Crystal record: La2Pd2PBiO2 (P4mm)

La2Pd2PBiO2 was built from La2Pd2PAsO2 (P4mm) by replacing As by Bi.

Method
The geometry is from PBEsol (420 eV cutoff) under symmetry constraints. Values from the hybrid HSE06 and the machine-learned potential SevenNet-0 follow a separate relaxation.

Computing times, on virtual CPUs of a shared Intel Xeon server
Method | k-points | One run
PBEsol | 9×9×5 | 2 min on 1 CPU
r2SCAN | 9×9×5 | 2.4 min on 1 CPU
HSE06 | 7×7×4 | 3.2 min on 4 CPUs
SevenNet-0 | n/a | under 1 s on 1 CPU
PBEsol+DMFT (w2dynamics) | 8×8×4 | not given
One run is the wall time to compute the 8-atom cell from scratch, at fixed geometry with those k-points, plus any analysis of its bands, orbitals and charges, which differs between methods. DMFT's k-points and times are for primitive cells, which can have fewer atoms, and one run covers its bands and all the iterations of its loop.

The formation energy's elemental references include orthorhombic P. HSE06 tends to make a metal's bands too wide and its moments too large, so a GGA is often nearer to measurement. The density of states is a broadened average over interpolated bands, and can be 20% or more from the value at the Fermi level itself.

Structure
data_La2Pd2PBiO2
_symmetry_space_group_name_H-M 'P4mm'
_symmetry_Int_Tables_number 99
_cell_length_a 4.201
_cell_length_b 4.201
_cell_length_c 8.645
_cell_angle_alpha 90
_cell_angle_beta 90
_cell_angle_gamma 90
loop_
_atom_site_label
_atom_site_fract_x
_atom_site_fract_y
_atom_site_fract_z
O1 0 0.5 0.1297
P1 0.5 0.5 0.8009
Bi1 0 0 0.4731
Pd1 0 0.5 0.6757
La1 0 0 0.991
La2 0.5 0.5 0.2533

Stability
At 0 K, PBEsol finds no imaginary vibration at the zone centre, though SevenNet-0 finds it unstable, with imaginary vibration in a supercell of 32 atoms (down to 26i cm⁻¹).

Properties
Property | Method and value
Formation energy (eV/atom) | PBEsol gives −1.868, HSE06 gives −1.948, SevenNet-0 gives −1.808
Volume per atom (Å³) | PBEsol gives 19.07, HSE06 gives 19.63, SevenNet-0 gives 20.82
Bulk modulus (GPa) | PBEsol gives 80, SevenNet-0 gives 57
Density of states at E_F (states/eV per atom) | PBEsol gives 0.49, HSE06 gives 0.36
Shear modulus (GPa) | PBEsol gives 33, SevenNet-0 gives 22
Debye temperature from elasticity (K) | PBEsol gives 250, SevenNet-0 gives 206

It has no band gap in PBEsol. It has none in HSE06 either. Dynamical mean-field theory (PBEsol+DMFT in w2dynamics; U = 5.2 eV and J = 0.7 eV on Pd d; a static U of 8 eV on O p and 2 eV on P p; no 4f states) describes the paramagnet at 600 K. Such results depend on U and J, and some true Mott insulators stay metals. The paramagnet is a Fermi liquid. It has a mass enhancement of 1.0 and no large unscreened d moment.